Relaxed structures: Ga2PSb

In Ga2PSb, one Sb atom in 9 was replaced by Sn or Te. All runs used one cell of 36 atoms, in which the atoms and the lattice relaxed.

Sn substituting for Sb in Ga2PSb (P3m1), 1 in 9, relaxed in PBEsol (VASP):
{"group": "R3m", "cell": {"a": 12.145, "c": 20.342}, "sites": [["Ga", "3a", 0, 0, 0.1047], ["Ga", "3a", 0, 0, 0.4368], ["Ga", "3a", 0, 0, 0.772], ["Ga", "9b", 0.217, 0.1085, 0.9548], ["Ga", "9b", 0.2216, 0.4432, 0.9528], ["Ga", "9b", 0.2218, 0.4435, 0.2859], ["Ga", "18c", 0.0013, 0.3339, 0.4373], ["P", "9b", 0.2218, 0.1109, 0.7347], ["P", "9b", 0.2218, 0.4436, 0.7371], ["P", "9b", 0.2219, 0.4439, 0.0691], ["Sb", "3a", 0, 0, 0.2351], ["Sb", "3a", 0, 0, 0.5674], ["Sb", "18c", 0.0027, 0.3344, 0.5678], ["Sn", "3a", 0, 0, 0.8994]]}

Te substituting for Sb in Ga2PSb (P3m1), 1 in 9, relaxed in PBEsol (VASP):
{"group": "R3m", "cell": {"a": 12.234, "c": 20.198}, "sites": [["Ga", "3a", 0, 0, 0.0973], ["Ga", "3a", 0, 0, 0.4368], ["Ga", "3a", 0, 0, 0.771], ["Ga", "9b", 0.2186, 0.4372, 0.9535], ["Ga", "9b", 0.2208, 0.1104, 0.6204], ["Ga", "9b", 0.222, 0.111, 0.953], ["Ga", "18c", 0, 0.334, 0.1033], ["P", "9b", 0.2214, 0.4428, 0.7368], ["P", "9b", 0.2216, 0.1108, 0.4031], ["P", "9b", 0.2218, 0.1109, 0.7369], ["Sb", "3a", 0, 0, 0.5681], ["Sb", "3a", 0, 0, 0.9022], ["Sb", "18c", 0.0022, 0.3352, 0.2347], ["Te", "3a", 0, 0, 0.2347]]}
